Monoclinic Na2H2AsF from first principles

This crystal was derived from Li2H2NF (Pm; itself made from NaOH by substitution) by replacing Li by Na, then replacing N by As.

PBE: plane-wave DFT (VASP), gave the structure
PET-MAD-S 1.6: machine-learned potential, relaxed for itself

Computing times, on virtual CPUs of a shared server
Method | k-points | One run
PBE (VASP) | 11×14×6 | 3.6 min on 6 CPUs
PET-MAD-S 1.6 | n/a | under 1 s on 1 CPU
One run is the wall time to compute the 6-atom cell from scratch, at fixed geometry with those k-points, plus any analysis of its bands, orbitals and charges, which differs between methods.

An atom moved by 0.9 Å as the cell relaxed, so its bonds may not be those that it was built with. A machine-learned potential finds that this structure, once disturbed, distorts and gains at least 100 meV per atom.

The crystal is monoclinic, Pm (No. 6), with a = 4.087 Å, b = 3.714 Å, c = 7.364 Å, β = 94.1°. Its sites are H 1a (0.168, 0, 0.607), 1b (0.807, 1/2, 0.566); Na 1a (0.744, 0, 0.844), 1b (0.494, 1/2, 0.253); As 1b (0.183, 1/2, 0.615); F 1a (0.603, 0, 0.117). As has 3 H at 1.55 to 1.86 Å.

At 0 K, PET-MAD-S 1.6 finds it unstable, with imaginary vibration at the zone centre (down to 1770i cm⁻¹).

Band gap (eV): PBE gives 0.11
Formation energy (eV/atom): PBE gives −0.833, PET-MAD-S 1.6 gives −0.912
Volume per atom (Å³): PBE gives 18.58, PET-MAD-S 1.6 gives 18.11

The hybrid HSE06@PBE in the program GPAW has no result, as it needs a gap in the underlying bands, and they have none.